Relaxed structures: Pb2ZrTiO6

The crystal structure of Pb2ZrTiO6 was changed from Pmm2 to Pm or P4mm. The composition was held, and the atoms and the lattice relaxed within each structure's symmetry.

Pb2ZrTiO6 (Pmm2), started as Pmm2, relaxed in PBEsol+U:
{"group": "Pmm2", "cell": {"a": 4.016, "b": 7.957, "c": 4.258}, "sites": [["O", "1a", 0, 0, 0.5794], ["O", "1b", 0, 0.5, 0.5642], ["O", "1c", 0.5, 0, 0.0305], ["O", "1d", 0.5, 0.5, 0.0631], ["O", "2h", 0.5, 0.261, 0.5719], ["Pb", "2g", 0, 0.2585, 0.9308], ["Ti", "1d", 0.5, 0.5, 0.48], ["Zr", "1c", 0.5, 0, 0.4917]]}

Pb2ZrTiO6 (P4mm), relaxed in PBEsol+U:
{"group": "P4mm", "cell": {"a": 5.647, "c": 4.253}, "sites": [["O", "1a", 0, 0, 0.1279], ["O", "1b", 0.5, 0.5, 0.0903], ["O", "4d", 0.2422, 0.2422, 0.633], ["Pb", "2c", 0, 0.5, 0.9946], ["Ti", "1a", 0, 0, 0.544], ["Zr", "1b", 0.5, 0.5, 0.5556]]}
